Relaxed structures: Sn2Ge3Si3

The amount of As in Sn2Ge3Si3 was varied, by putting it in place of one Sn atom (next to 2 Ge, 1 Si and 1 Sn) in cells of 32 and 16 atoms. In each cell the atoms and the lattice relaxed.

As substituting for Sn (next to 2 Ge, 1 Si and 1 Sn) in Sn2Ge3Si3 (Cm), 12.5% As, relaxed in PBEsol (VASP):
32
Lattice="6.7105 -6.0926 -0.0159 5.5072 2.0627 7.0394 -7.9419 -2.03 7.0278" pbc="T T T"
Ge 3.073 -2.054 1.634
Ge 5.464 -6.036 2.039
As 5.972 -4.062 3.517
Sn -0.753 -2.042 3.549
Sn 1.975 -6.084 4.006
Sn 8.643 -4.02 3.993
Sn 1.993 -2.005 4.017
Si 2.581 -4.049 5.42
Si -4.159 -2.02 5.464
Si 2.51 0.034 5.465
Si 4.901 -4.042 5.785
Si -1.863 -2.042 5.912
Si 4.822 0.067 5.888
Si 5.498 -1.996 6.938
Si -1.216 -8.111 7
Si 5.506 -6.071 6.957
Si -1.203 -4.101 6.99
Ge 1.192 -4.051 7.383
Ge -5.535 -2.048 7.42
Ge 7.87 -1.989 7.421
Ge 1.173 0.033 7.449
Ge 1.793 -6.092 8.618
Ge 1.825 -2.022 8.64
Ge 8.55 -4.009 8.657
Ge 4.21 -6.081 8.997
Ge 4.238 -1.999 8.991
Ge -2.444 -4.11 9.077
Sn 4.739 -4.041 10.547
Sn -1.956 -2.015 10.582
Sn 0.793 -1.984 11.052
Si 1.302 -4.029 12.494
Si 3.621 -4.048 12.894

As substituting for Sn (next to 2 Ge, 1 Si and 1 Sn) in Sn2Ge3Si3 (Cm), 25% As, relaxed in PBEsol (VASP):
16
Lattice="6.6672 2.0283 -0.0058 0.0049 8.0972 -0.0096 -1.209 4.0396 7.0352" pbc="T T T"
Ge 2.403 4.05 0.393
Ge 2.37 8.094 0.372
Ge 3.048 2.004 1.615
Ge 3.017 6.093 1.629
Ge 5.441 6.127 2.032
Ge 5.466 10.073 1.999
Sn 5.936 4.045 3.536
As 5.896 8.109 3.549
Sn 1.881 6.073 4.003
Sn 2.003 10.111 4.001
Si 2.538 8.088 5.444
Si 2.507 12.146 5.438
Si 4.85 8.079 5.849
Si 4.813 12.149 5.853
Si -1.196 4.032 6.975
Si 5.461 10.123 6.976
